Relaxed structures: RuAl2

In RuAl2, every Ru atom was replaced by Co, Rh, W or Pt. Each began in the structure of RuAl2, and the atoms and the lattice relaxed within its symmetry.

CoAl2 (I4/mmm), relaxed in SCAN (VASP) (doubtful: a missing or small moment may come from starting with too little spin, or none):
{"group": "I4/mmm", "cell": {"a": 2.996, "c": 8.33}, "sites": [["Al", "4e", 0, 0, 0.3477], ["Co", "2a", 0, 0, 0]]}

RhAl2 (I4/mmm), relaxed in r2SCAN (our DFT code):
{"group": "I4/mmm", "cell": {"a": 3.174, "c": 8.311}, "sites": [["Al", "4e", 0, 0, 0.3403], ["Rh", "2a", 0, 0, 0]]}

RhAl2 (I4/mmm), relaxed in PBEsol (Quantum ESPRESSO):
{"group": "I4/mmm", "cell": {"a": 3.179, "c": 8.264}, "sites": [["Al", "4e", 0, 0, 0.3401], ["Rh", "2a", 0, 0, 0]]}

RhAl2 (I4/mmm), relaxed in SCAN (VASP):
{"group": "I4/mmm", "cell": {"a": 3.157, "c": 8.298}, "sites": [["Al", "4e", 0, 0, 0.3414], ["Rh", "2a", 0, 0, 0]]}

WAl2 (I4/mmm), unstable to distortion according to a learned potential, relaxed in r2SCAN (our DFT code):
{"group": "I4/mmm", "cell": {"a": 3.219, "c": 8.783}, "sites": [["Al", "4e", 0, 0, 0.3385], ["W", "2a", 0, 0, 0]]}

WAl2 (I4/mmm), unstable to distortion according to a learned potential, relaxed in SCAN (VASP):
{"group": "I4/mmm", "cell": {"a": 3.21, "c": 8.711}, "sites": [["Al", "4e", 0, 0, 0.3397], ["W", "2a", 0, 0, 0]]}

PtAl2 (I4/mmm), unstable to distortion according to a learned potential, relaxed in r2SCAN (our DFT code):
{"group": "I4/mmm", "cell": {"a": 3.381, "c": 7.867}, "sites": [["Al", "4e", 0, 0, 0.3379], ["Pt", "2a", 0, 0, 0]]}

PtAl2 (I4/mmm), unstable to distortion according to a learned potential, relaxed in PBEsol (Quantum ESPRESSO):
{"group": "I4/mmm", "cell": {"a": 3.375, "c": 7.854}, "sites": [["Al", "4e", 0, 0, 0.338], ["Pt", "2a", 0, 0, 0]]}

PtAl2 (I4/mmm), unstable to distortion according to a learned potential, relaxed in SCAN (VASP):
{"group": "I4/mmm", "cell": {"a": 3.353, "c": 7.813}, "sites": [["Al", "4e", 0, 0, 0.3385], ["Pt", "2a", 0, 0, 0]]}

CoAl2 (I4/mmm), held on the lattice of RuAl2, spin-polarized, relaxed in r2SCAN (our DFT code):
{"group": "I4/mmm", "cell": {"a": 3.123, "c": 8.442}, "sites": [["Al", "4e", 0, 0, 0.3454], ["Co", "2a", 0, 0, 0]]}

CoAl2 (I4/mmm), held on the lattice of RuAl2, spin-polarized, relaxed in PBEsol (Quantum ESPRESSO):
{"group": "I4/mmm", "cell": {"a": 3.122, "c": 8.41}, "sites": [["Al", "4e", 0, 0, 0.3465], ["Co", "2a", 0, 0, 0]]}

CoAl2 (I4/mmm), held on the lattice of RuAl2, spin-polarized, relaxed in SCAN (VASP):
{"group": "I4/mmm", "cell": {"a": 3.105, "c": 8.435}, "sites": [["Al", "4e", 0, 0, 0.3463], ["Co", "2a", 0, 0, 0]]}
